Relaxed structures: GaAl4N5

A uniaxial stress strained GaAl4N5 along [001]. Positive strain is tensile. The atoms and the rest of the lattice relaxed, so that the only stress is the imposed one.

GaAl4N5 (I4/m), +0.5% uniaxial strain along [001], relaxed in r2SCAN (VASP):
{"group": "I4/m", "cell": {"a": 6.437, "c": 4.093}, "sites": [["Al", "8h", 0.1015, 0.3008, 0], ["Ga", "2b", 0, 0, 0.5], ["N", "2a", 0, 0, 0], ["N", "8h", 0.1037, 0.3057, 0.5]]}

GaAl4N5 (I4/m), +0.5% uniaxial strain along [001], relaxed in PBEsol (VASP):
{"group": "I4/m", "cell": {"a": 6.45, "c": 4.101}, "sites": [["Al", "8h", 0.1016, 0.3007, 0], ["Ga", "2b", 0, 0, 0.5], ["N", "2a", 0, 0, 0], ["N", "8h", 0.1035, 0.3055, 0.5]]}

GaAl4N5 (I4/m), +1% uniaxial strain along [001], relaxed in r2SCAN (VASP):
{"group": "I4/m", "cell": {"a": 6.428, "c": 4.114}, "sites": [["Al", "8h", 0.1015, 0.3008, 0], ["Ga", "2b", 0, 0, 0.5], ["N", "2a", 0, 0, 0], ["N", "8h", 0.1037, 0.3057, 0.5]]}

GaAl4N5 (I4/m), +1% uniaxial strain along [001], relaxed in PBEsol (VASP):
{"group": "I4/m", "cell": {"a": 6.441, "c": 4.121}, "sites": [["Al", "8h", 0.1016, 0.3007, 0], ["Ga", "2b", 0, 0, 0.5], ["N", "2a", 0, 0, 0], ["N", "8h", 0.1034, 0.3055, 0.5]]}

GaAl4N5 (I4/m), +1.5% uniaxial strain along [001], relaxed in r2SCAN (VASP):
{"group": "I4/m", "cell": {"a": 6.419, "c": 4.134}, "sites": [["Al", "8h", 0.1015, 0.3007, 0], ["Ga", "2b", 0, 0, 0.5], ["N", "2a", 0, 0, 0], ["N", "8h", 0.1036, 0.3057, 0.5]]}

GaAl4N5 (I4/m), +1.5% uniaxial strain along [001], relaxed in PBEsol (VASP):
{"group": "I4/m", "cell": {"a": 6.433, "c": 4.142}, "sites": [["Al", "8h", 0.1016, 0.3006, 0], ["Ga", "2b", 0, 0, 0.5], ["N", "2a", 0, 0, 0], ["N", "8h", 0.1034, 0.3054, 0.5]]}

GaAl4N5 (I4/m), +1.5% uniaxial strain along [001], other dimensions held, relaxed in r2SCAN (VASP):
{"group": "I4/m", "cell": {"a": 6.446, "c": 4.134}, "sites": [["Al", "8h", 0.1015, 0.3007, 0], ["Ga", "2b", 0, 0, 0.5], ["N", "2a", 0, 0, 0], ["N", "8h", 0.1037, 0.3057, 0.5]]}

GaAl4N5 (I4/m), +1.5% uniaxial strain along [001], other dimensions held, relaxed in PBEsol (VASP):
{"group": "I4/m", "cell": {"a": 6.46, "c": 4.142}, "sites": [["Al", "8h", 0.1016, 0.3007, 0], ["Ga", "2b", 0, 0, 0.5], ["N", "2a", 0, 0, 0], ["N", "8h", 0.1034, 0.3055, 0.5]]}
